Relaxed structures: TiWAl2

In TiWAl2, every W atom was replaced by Nb or Mo. Each began in the structure of TiWAl2, and the atoms and the lattice relaxed within its symmetry.

TiWAl2 (Pmmm), unstable to distortion according to a learned potential, relaxed in PBE (GPAW):
{"group": "Pmmm", "cell": {"a": 2.747, "b": 4.141, "c": 5.524}, "sites": [["Al", "2q", 0, 0, 0.2555], ["Ti", "1f", 0.5, 0.5, 0], ["W", "1h", 0.5, 0.5, 0.5]]}

TiWAl2 (Pmmm), unstable to distortion according to a learned potential, relaxed in TPSS (VASP):
{"group": "Pmmm", "cell": {"a": 2.735, "b": 4.117, "c": 5.496}, "sites": [["Al", "2q", 0, 0, 0.255], ["Ti", "1f", 0.5, 0.5, 0], ["W", "1h", 0.5, 0.5, 0.5]]}

TiNbAl2 (Pmmm), relaxed in PBE (GPAW):
{"group": "Pmmm", "cell": {"a": 2.845, "b": 4.097, "c": 5.66}, "sites": [["Al", "2q", 0, 0, 0.2482], ["Nb", "1h", 0.5, 0.5, 0.5], ["Ti", "1f", 0.5, 0.5, 0]]}

TiNbAl2 (Pmmm), relaxed in TPSS (VASP):
{"group": "Pmmm", "cell": {"a": 2.834, "b": 4.065, "c": 5.643}, "sites": [["Al", "2q", 0, 0, 0.2476], ["Nb", "1h", 0.5, 0.5, 0.5], ["Ti", "1f", 0.5, 0.5, 0]]}

TiMoAl2 (Pmmm), unstable to distortion according to a learned potential, relaxed in PBE (GPAW):
{"group": "Pmmm", "cell": {"a": 2.751, "b": 4.132, "c": 5.515}, "sites": [["Al", "2q", 0, 0, 0.2554], ["Mo", "1h", 0.5, 0.5, 0.5], ["Ti", "1f", 0.5, 0.5, 0]]}

TiMoAl2 (Pmmm), unstable to distortion according to a learned potential, relaxed in TPSS (VASP):
{"group": "Pmmm", "cell": {"a": 2.738, "b": 4.114, "c": 5.486}, "sites": [["Al", "2q", 0, 0, 0.2548], ["Mo", "1h", 0.5, 0.5, 0.5], ["Ti", "1f", 0.5, 0.5, 0]]}

TiNbAl2 (Pmmm), held on the lattice of TiWAl2, relaxed in PBEsol (VASP):
{"group": "Pmmm", "cell": {"a": 2.721, "b": 4.108, "c": 5.47}, "sites": [["Al", "2q", 0, 0, 0.248], ["Nb", "1h", 0.5, 0.5, 0.5], ["Ti", "1f", 0.5, 0.5, 0]]}

TiNbAl2 (Pmmm), held on the lattice of TiWAl2, relaxed in PBE (GPAW):
{"group": "Pmmm", "cell": {"a": 2.747, "b": 4.141, "c": 5.524}, "sites": [["Al", "2q", 0, 0, 0.2482], ["Nb", "1h", 0.5, 0.5, 0.5], ["Ti", "1f", 0.5, 0.5, 0]]}

TiNbAl2 (Pmmm), held on the lattice of TiWAl2, relaxed in TPSS (VASP):
{"group": "Pmmm", "cell": {"a": 2.735, "b": 4.117, "c": 5.496}, "sites": [["Al", "2q", 0, 0, 0.2478], ["Nb", "1h", 0.5, 0.5, 0.5], ["Ti", "1f", 0.5, 0.5, 0]]}
